Relaxed structures: Si2CGe

One point defect at a time was put into Si2CGe: Ge-on-Si antisite (next to 2 C); Ge vacancy. The perfect cell has 32 atoms. Its lattice was held, and the atoms relaxed.

A neutral Ge-on-Si antisite (next to 2 C) in Si2CGe (P-4m2), 32-atom cell, relaxed in PBEsol (GPAW):
32
Lattice="0 6.9687 0 -6.9687 0 0 3.4843 3.4843 9.9488" pbc="T T T"
C -5.223 3.484 0.945
C -1.745 3.484 0.945
C -5.177 6.969 0.912
C -1.792 6.969 0.912
Si -3.484 3.484 1.941
Si 0 3.484 1.922
Si -3.484 6.969 1.924
Ge 0 6.969 1.997
Ge -3.484 1.735 3.455
Ge 0 1.81 3.526
Ge -3.484 5.234 3.455
Ge 0 5.159 3.526
Si -5.201 1.75 4.983
Si -1.768 1.75 4.983
Si -5.201 5.219 4.983
Si -1.768 5.219 4.983
Ge -1.758 3.484 6.491
Ge 1.758 3.484 6.491
Ge -1.749 6.969 6.472
Ge 1.749 6.969 6.472
Si -3.484 3.484 8.03
Si 0 3.484 7.997
Si -3.484 6.969 8.012
Si 0 6.969 7.987
C -3.484 5.229 9.009
C 0 5.236 8.981
C -3.484 8.708 9.009
C 0 8.701 8.981
Si -1.734 5.228 9.939
Si 1.734 5.228 9.939
Si -1.734 8.709 9.939
Si 1.734 8.709 9.939

A neutral Ge vacancy in Si2CGe (P-4m2), 32-atom cell, relaxed in PBEsol (GPAW):
{"group": "Imm2", "cell": {"a": 6.969, "b": 6.969, "c": 19.898}, "sites": [["C", "2a", 0, 0, 0.0486], ["C", "2a", 0, 0, 0.5458], ["C", "2b", 0, 0.5, 0.0442], ["C", "2b", 0, 0.5, 0.5501], ["C", "8e", 0.2494, 0.2558, 0.4505], ["Ge", "2a", 0, 0, 0.3283], ["Ge", "2a", 0, 0, 0.8166], ["Ge", "2b", 0, 0.5, 0.8246], ["Ge", "8e", 0.2474, 0.2695, 0.1778], ["Si", "4c", 0.1795, 0.5, 0.2638], ["Si", "4c", 0.2462, 0, 0.2477], ["Si", "4c", 0.247, 0, 0.496], ["Si", "4c", 0.2491, 0, 0.0006], ["Si", "4d", 0, 0.2398, 0.9015], ["Si", "4d", 0, 0.2438, 0.5985], ["Si", "4d", 0, 0.2522, 0.0964], ["Si", "4d", 0, 0.2996, 0.3971]]}
